Relaxed structures: HfCoNiSi2

In HfCoNiSi2, one Si atom in 10 was replaced by Cu, Ga or As. All runs used one cell of 25 atoms, in which the atoms and the lattice relaxed.

Cu substituting for Si in HfCoNiSi2 (I-4m2), 1 in 10, spin-polarized, relaxed in PBEsol:
25
Lattice="-1.8368 -4.8442 -5.5188 5.51 -4.8442 -1.8395 1.8368 -4.8442 5.5188" pbc="T T T"
Cu 1.837 -8.715 -5.519
Hf 3.684 -9.69 -3.66
Co 1.833 -7.226 -3.689
Si -0.01 -5.981 -3.682
Si 3.676 -5.988 -3.676
Si 1.833 -8.531 -1.868
Hf 1.826 -4.846 -1.859
Co 3.677 -12.071 -1.83
Ni 0 -7.254 -1.84
Ni 3.683 -7.284 -1.845
Co 0 -2.422 -1.84
Ni 5.49 -12.073 0
Hf 0.011 -9.683 -0.014
Hf 3.673 -9.674 0
Co 1.835 -7.275 -0.013
Co 5.512 -7.275 0.013
Si 0.01 -5.981 0.003
Si 3.673 -6.034 0
Si 0.034 -3.68 0.001
Ni 1.857 -2.385 0
Si 1.803 -8.524 1.839
Ni 3.664 -7.284 1.845
Si 5.513 -8.531 1.868
Hf 1.826 -4.839 1.854
Si 3.67 -5.988 3.676

Ga substituting for Si in HfCoNiSi2 (I-4m2), 1 in 10, spin-polarized, relaxed in PBEsol:
25
Lattice="-1.8457 -4.8443 -5.5389 5.5373 -4.8443 -1.8464 1.8457 -4.8443 5.5389" pbc="T T T"
Ga 1.846 -8.575 -5.539
Hf 3.711 -9.706 -3.667
Co 1.841 -7.207 -3.663
Si -0.016 -5.99 -3.69
Si 3.698 -5.994 -3.679
Co 3.696 -12.052 -1.876
Si 1.842 -8.536 -1.866
Ni 3.699 -7.292 -1.851
Hf 1.826 -4.862 -1.872
Ni 0 -7.264 -1.846
Co 0 -2.426 -1.846
Ni 5.556 -12.061 0.003
Hf 3.691 -9.684 0
Co 1.841 -7.287 -0.008
Co 5.542 -7.287 0.008
Si 3.691 -6.051 0
Si 0.016 -5.99 -0.003
Si 0.024 -3.689 -0.001
Ni 1.827 -2.372 -0.003
Si 1.822 -8.533 1.847
Si 5.541 -8.536 1.866
Ni 3.684 -7.292 1.85
Hf 1.825 -4.859 1.869
Si 3.685 -5.994 3.679
Hf 1.866 -4.859 5.516

As substituting for Si in HfCoNiSi2 (I-4m2), 1 in 10, spin-polarized, relaxed in PBEsol:
25
Lattice="-1.8488 -4.8289 -5.5512 5.5466 -4.8289 -1.8504 1.8488 -4.8289 5.5512" pbc="T T T"
As 1.849 -8.55 -5.551
Hf 3.713 -9.676 -3.686
Co 1.846 -7.224 -3.694
Si -0.003 -5.971 -3.698
Si 3.695 -5.971 -3.694
Co 3.701 -12.053 -1.857
Si 1.845 -8.499 -1.853
Ni 0 -7.238 -1.85
Ni 3.698 -7.249 -1.863
Hf 1.834 -4.847 -1.865
Co 0 -2.405 -1.85
Ni 5.562 -12.036 0.002
Hf 3.698 -9.631 0
Co 1.836 -7.248 0.001
Co 5.56 -7.248 -0.001
Si 3.698 -6.065 0
Si 0.003 -5.971 -0.003
Si 0.005 -3.67 -0.005
Ni 1.834 -2.378 -0.002
Si 1.844 -8.499 1.855
Si 5.55 -8.499 1.853
Ni 3.698 -7.249 1.863
Hf 1.834 -4.846 1.864
Si 3.7 -5.971 3.694
Hf 1.863 -4.846 5.538
